Relaxed structures: In7P6As

A uniaxial stress strained In7P6As along [001]. Positive strain is tensile. The atoms and the rest of the lattice relaxed, so that the only stress is the imposed one.

In7P6As (Imm2), -0.5% uniaxial strain along [001], relaxed in PBE (Quantum ESPRESSO):
{"group": "Imm2", "cell": {"a": 4.243, "b": 29.688, "c": 5.952}, "sites": [["As", "2a", 0, 0, 0.7507], ["In", "2b", 0, 0.5, 0.986], ["In", "4d", 0, 0.074, 0.0027], ["In", "4d", 0, 0.215, 0.002], ["In", "4d", 0, 0.3566, 0.0023], ["P", "4d", 0, 0.1443, 0.7498], ["P", "4d", 0, 0.2857, 0.7504], ["P", "4d", 0, 0.4272, 0.7494]]}

In7P6As (Imm2), -1% uniaxial strain along [001], relaxed in PBE (Quantum ESPRESSO):
{"group": "Imm2", "cell": {"a": 4.25, "b": 29.741, "c": 5.922}, "sites": [["As", "2a", 0, 0, 0.2493], ["In", "2b", 0, 0.5, 0.014], ["In", "4d", 0, 0.074, 0.9973], ["In", "4d", 0, 0.215, 0.998], ["In", "4d", 0, 0.3566, 0.9977], ["P", "4d", 0, 0.1443, 0.2502], ["P", "4d", 0, 0.2857, 0.2496], ["P", "4d", 0, 0.4272, 0.2506]]}

In7P6As (Imm2), -1.5% uniaxial strain along [001], relaxed in PBE (Quantum ESPRESSO):
{"group": "Imm2", "cell": {"a": 4.258, "b": 29.794, "c": 5.892}, "sites": [["As", "2a", 0, 0, 0.2492], ["In", "2b", 0, 0.5, 0.014], ["In", "4d", 0, 0.074, 0.9972], ["In", "4d", 0, 0.215, 0.998], ["In", "4d", 0, 0.3566, 0.9977], ["P", "4d", 0, 0.1443, 0.2502], ["P", "4d", 0, 0.2857, 0.2496], ["P", "4d", 0, 0.4272, 0.2506]]}

In7P6As (Imm2), -1.5% uniaxial strain along [001], other dimensions held, relaxed in PBE (Quantum ESPRESSO):
{"group": "Imm2", "cell": {"a": 4.235, "b": 29.636, "c": 5.892}, "sites": [["As", "2a", 0, 0, 0.7508], ["In", "2b", 0, 0.5, 0.9859], ["In", "4d", 0, 0.074, 0.0027], ["In", "4d", 0, 0.215, 0.0021], ["In", "4d", 0, 0.3566, 0.0024], ["P", "4d", 0, 0.1443, 0.7498], ["P", "4d", 0, 0.2857, 0.7504], ["P", "4d", 0, 0.4272, 0.7494]]}
